Relaxed structures: NbRu2Al

In NbRu2Al, one Al atom in 8 was replaced by Fe or As. All runs used one cell of 32 atoms, in which the atoms and the lattice relaxed.

Fe substituting for Al in NbRu2Al (Fm-3m), 1 in 8, spin-polarized, relaxed in r2SCAN (VASP):
{"group": "Fm-3m", "cell": {"a": 12.31}, "sites": [["Al", "4a", 0, 0, 0], ["Al", "24d", 0, 0.25, 0.25], ["Fe", "4b", 0, 0, 0.5], ["Nb", "8c", 0.25, 0.25, 0.25], ["Nb", "24e", 0, 0, 0.25], ["Ru", "32f", 0.1248, 0.1248, 0.3752], ["Ru", "32f", 0.1252, 0.1252, 0.1252]]}

Fe substituting for Al in NbRu2Al (Fm-3m), 1 in 8, spin-polarized, relaxed in PBEsol (VASP):
{"group": "Fm-3m", "cell": {"a": 12.239}, "sites": [["Al", "4a", 0, 0, 0], ["Al", "24d", 0, 0.25, 0.25], ["Fe", "4b", 0, 0, 0.5], ["Nb", "8c", 0.25, 0.25, 0.25], ["Nb", "24e", 0, 0, 0.2507], ["Ru", "32f", 0.1249, 0.1249, 0.3751], ["Ru", "32f", 0.1252, 0.1252, 0.1252]]}

As substituting for Al in NbRu2Al (Fm-3m), 1 in 8, relaxed in r2SCAN (VASP):
{"group": "Fm-3m", "cell": {"a": 12.306}, "sites": [["Al", "4a", 0, 0, 0], ["Al", "24d", 0, 0.25, 0.25], ["As", "4b", 0, 0, 0.5], ["Nb", "8c", 0.25, 0.25, 0.25], ["Nb", "24e", 0, 0, 0.2483], ["Ru", "32f", 0.1248, 0.1248, 0.3752], ["Ru", "32f", 0.1251, 0.1251, 0.1251]]}

As substituting for Al in NbRu2Al (Fm-3m), 1 in 8, relaxed in PBEsol (VASP):
{"group": "Fm-3m", "cell": {"a": 12.242}, "sites": [["Al", "4a", 0, 0, 0], ["Al", "24d", 0, 0.25, 0.25], ["As", "4b", 0, 0, 0.5], ["Nb", "8c", 0.25, 0.25, 0.25], ["Nb", "24e", 0, 0, 0.2483], ["Ru", "32f", 0.1247, 0.1247, 0.3753], ["Ru", "32f", 0.1252, 0.1252, 0.1252]]}
